Relaxed structures: Cd3ZnSn2O8

One point defect at a time was put into Cd3ZnSn2O8: O vacancy (site 3 of 8); Sn vacancy (site 1 of 2). The perfect cell has 28 atoms. Its lattice was held, and the atoms relaxed.

Cd3ZnSn2O8 (Pm), relaxed in r2SCAN:
{"group": "Pm", "cell": {"a": 5.453, "b": 3.163, "c": 9.95, "beta": 90.45}, "sites": [["Cd", "1b", 0.0556, 0.5, 0.3155], ["Cd", "1b", 0.4494, 0.5, 0.8241], ["Cd", "1b", 0.9484, 0.5, 0.6769], ["O", "1a", 0.1472, 0, 0.8167], ["O", "1a", 0.3688, 0, 0.3002], ["O", "1a", 0.6423, 0, 0.6875], ["O", "1a", 0.8208, 0, 0.188], ["O", "1b", 0.2391, 0.5, 0.0602], ["O", "1b", 0.2645, 0.5, 0.5356], ["O", "1b", 0.7411, 0.5, 0.456], ["O", "1b", 0.7694, 0.5, 0.9584], ["Sn", "1a", 0.5037, 0, 0.4943], ["Sn", "1a", 0.9997, 0, 0.0063], ["Zn", "1b", 0.5501, 0.5, 0.1804]]}

Cd3ZnSn2O8 (Pm), relaxed in r2SCAN+D3(BJ):
{"group": "Pm", "cell": {"a": 5.443, "b": 3.152, "c": 9.89, "beta": 90.36}, "sites": [["Cd", "1b", 0.0579, 0.5, 0.3156], ["Cd", "1b", 0.4473, 0.5, 0.8248], ["Cd", "1b", 0.9468, 0.5, 0.6763], ["O", "1a", 0.1434, 0, 0.8155], ["O", "1a", 0.3718, 0, 0.2985], ["O", "1a", 0.6397, 0, 0.6886], ["O", "1a", 0.8249, 0, 0.1899], ["O", "1b", 0.2402, 0.5, 0.0584], ["O", "1b", 0.264, 0.5, 0.5347], ["O", "1b", 0.7425, 0.5, 0.4568], ["O", "1b", 0.7655, 0.5, 0.9615], ["Sn", "1a", 0.5042, 0, 0.494], ["Sn", "1a", 0.9993, 0, 0.0066], ["Zn", "1b", 0.5525, 0.5, 0.1788]]}

A neutral O vacancy (site 3 of 8) in Cd3ZnSn2O8 (Pm), 28-atom cell, relaxed in r2SCAN:
27
Lattice="5.453 -3.1626 -0.0216 -5.453 -3.1626 0.0216 0.039 3.1626 -9.9503" pbc="T T T"
Sn 0.048 -3.163 -9.891
Sn 0.052 0 -9.913
O 1.345 -1.584 -9.341
O 1.345 1.584 -9.341
Zn -2.443 -1.569 -8.081
Zn 3.01 -1.594 -8.103
O -0.987 0 -8.129
O 4.47 0 -8.134
O 2 0 -6.962
O -3.412 0 -6.864
Cd 0.324 -1.593 -6.809
Cd 0.324 1.593 -6.809
O 4.059 -1.553 -5.458
O -1.394 -1.609 -5.437
Sn 2.748 0 -5.043
Sn -2.655 0 -4.919
O 1.463 -1.568 -4.566
O -3.99 -1.594 -4.544
Cd -0.321 -4.809 -3.211
Cd -0.321 -1.516 -3.211
O -1.914 -3.163 -3.109
O 0.87 -3.163 -1.859
Cd -2.987 -1.57 -1.773
Cd 2.466 -1.592 -1.794
O 0.842 0 -1.824
O -1.198 -4.748 -0.526
O -1.198 -1.577 -0.526

A neutral O vacancy (site 3 of 8) in Cd3ZnSn2O8 (Pm), 28-atom cell, relaxed in PBEsol:
27
Lattice="5.4491 -3.1637 -0.0068 -5.4491 -3.1637 0.0068 0.0123 3.1637 -9.9031" pbc="T T T"
Sn 0.016 0 -9.854
Sn 0.014 -3.164 -9.834
O 1.338 -1.582 -9.352
O 1.338 1.582 -9.352
Zn -2.428 -1.576 -8.135
Zn 3.021 -1.588 -8.142
O -0.944 -3.164 -8.014
O -0.949 0 -8.029
O 2.03 0 -6.959
O -3.403 0 -6.907
Cd 0.327 -1.584 -6.772
Cd 0.327 1.584 -6.772
O 4.078 -1.571 -5.352
O -1.371 -1.593 -5.346
Sn -2.689 0 -4.963
Sn 2.744 0 -5.018
O -4.009 -1.591 -4.567
O 1.44 -1.573 -4.574
Cd -0.337 -4.802 -3.202
Cd -0.337 -1.525 -3.202
O -1.96 -3.164 -3.065
O 0.805 -3.164 -1.875
Cd -3.001 -1.553 -1.77
Cd 2.448 -1.611 -1.777
O 0.776 0 -1.843
O -1.284 -4.749 -0.396
O -1.284 -1.578 -0.396

A neutral O vacancy (site 3 of 8) in Cd3ZnSn2O8 (Pm), 28-atom cell, relaxed in r2SCAN+D3(BJ):
27
Lattice="5.4427 -3.1519 -0.0172 -5.4427 -3.1519 0.0172 0.0312 3.1519 -9.8903" pbc="T T T"
Sn 0.043 0 -9.851
Sn 0.041 -3.152 -9.83
O 1.346 -1.578 -9.303
O 1.346 1.578 -9.303
Zn 3.012 -1.589 -8.066
O -0.969 0 -8.062
O -0.965 -3.152 -8.045
Zn -2.431 -1.563 -8.048
O 2.007 0 -6.935
Cd 0.328 -1.588 -6.763
O -3.397 0 -6.836
Cd 0.328 1.588 -6.763
O -1.392 -1.602 -5.394
O 4.051 -1.55 -5.411
Sn 2.738 0 -5.014
Sn -2.656 0 -4.886
O -3.995 -1.59 -4.53
O 1.447 -1.561 -4.547
Cd -0.333 -4.792 -3.194
Cd -0.333 -1.512 -3.194
O -1.929 -3.152 -3.08
O 0.842 -3.152 -1.862
Cd -2.989 -1.557 -1.763
Cd 2.453 -1.595 -1.781
O 0.822 0 -1.826
O -1.215 -4.733 -0.494
O -1.215 -1.571 -0.494

A neutral Sn vacancy (site 1 of 2) in Cd3ZnSn2O8 (Pm), 28-atom cell, spin-polarized, relaxed in r2SCAN:
27
Lattice="5.453 -3.1626 -0.0216 -5.453 -3.1626 0.0216 0.039 3.1626 -9.9503" pbc="T T T"
Sn 0.052 -3.163 -9.852
O 1.457 -1.765 -9.393
O 1.457 1.765 -9.393
Zn -2.349 -1.636 -8.308
Zn 3.104 -1.527 -8.33
O -0.767 -3.163 -7.919
O -1.123 0 -7.904
O 2.119 0 -7.053
O -3.297 0 -6.966
Cd 0.392 -1.546 -6.863
Cd 0.392 1.546 -6.863
O 4.1 -1.592 -5.366
O -1.353 -1.57 -5.345
Sn -2.657 -3.163 -5.043
Sn -2.689 0 -5.011
O -4.002 -1.602 -4.696
O 1.451 -1.56 -4.717
Cd -0.312 -4.771 -3.259
Cd -0.312 -1.554 -3.259
O -1.986 -3.163 -3.062
O 3.379 -3.163 -3.068
O 0.89 -3.163 -2.134
O 0.683 0 -1.877
Cd 2.413 -1.534 -1.654
Cd -3.04 -1.628 -1.632
O -1.453 -4.95 -0.193
O -1.453 -1.375 -0.193

A neutral Sn vacancy (site 1 of 2) in Cd3ZnSn2O8 (Pm), 28-atom cell, spin-polarized, relaxed in PBEsol:
27
Lattice="5.4491 -3.1637 -0.0068 -5.4491 -3.1637 0.0068 0.0123 3.1637 -9.9031" pbc="T T T"
Sn 0.018 -3.164 -9.783
O 1.406 -1.707 -9.399
O 1.406 1.707 -9.399
Zn -2.41 -1.581 -8.287
Zn 3.039 -1.583 -8.294
O -0.723 -3.164 -7.834
O -1.12 0 -7.848
O 2.145 0 -7.056
O -3.28 0 -6.992
Cd 0.368 -1.515 -6.842
Cd 0.368 1.515 -6.842
O -1.349 -1.564 -5.292
O 4.1 -1.6 -5.298
Sn -2.659 -3.164 -5.033
Sn -2.705 0 -4.985
O -4.022 -1.606 -4.742
O 1.427 -1.558 -4.749
Cd -0.314 -4.744 -3.216
Cd -0.314 -1.583 -3.216
O -2.037 -3.164 -3.015
O 3.409 -3.164 -3.018
O 0.919 -3.164 -2.248
O 0.659 0 -1.875
Cd -3.066 -1.591 -1.58
Cd 2.383 -1.573 -1.587
O -1.46 -4.915 -0.138
O -1.46 -1.412 -0.138

A neutral Sn vacancy (site 1 of 2) in Cd3ZnSn2O8 (Pm), 28-atom cell, spin-polarized, relaxed in r2SCAN+D3(BJ):
27
Lattice="5.4427 -3.1519 -0.0172 -5.4427 -3.1519 0.0172 0.0312 3.1519 -9.8903" pbc="T T T"
Sn 0.04 -3.152 -9.794
O 1.434 -1.737 -9.336
O 1.434 1.737 -9.336
Zn -2.355 -1.625 -8.265
Zn 3.088 -1.527 -8.282
O -0.781 -3.152 -7.87
O -1.103 0 -7.865
O 2.115 0 -7.014
O -3.288 0 -6.945
Cd 0.391 -1.539 -6.831
Cd 0.391 1.539 -6.831
O -1.352 -1.563 -5.319
O 4.091 -1.589 -5.336
Sn -2.655 -3.152 -5.015
Sn -2.687 0 -4.984
O -4 -1.594 -4.672
O 1.442 -1.558 -4.69
Cd -0.317 -4.751 -3.234
Cd -0.317 -1.552 -3.234
O -1.99 -3.152 -3.041
O 3.368 -3.152 -3.038
O 0.875 -3.152 -2.103
O 0.679 0 -1.869
Cd -3.037 -1.619 -1.612
Cd 2.406 -1.533 -1.629
O -1.434 -4.899 -0.186
O -1.434 -1.404 -0.186
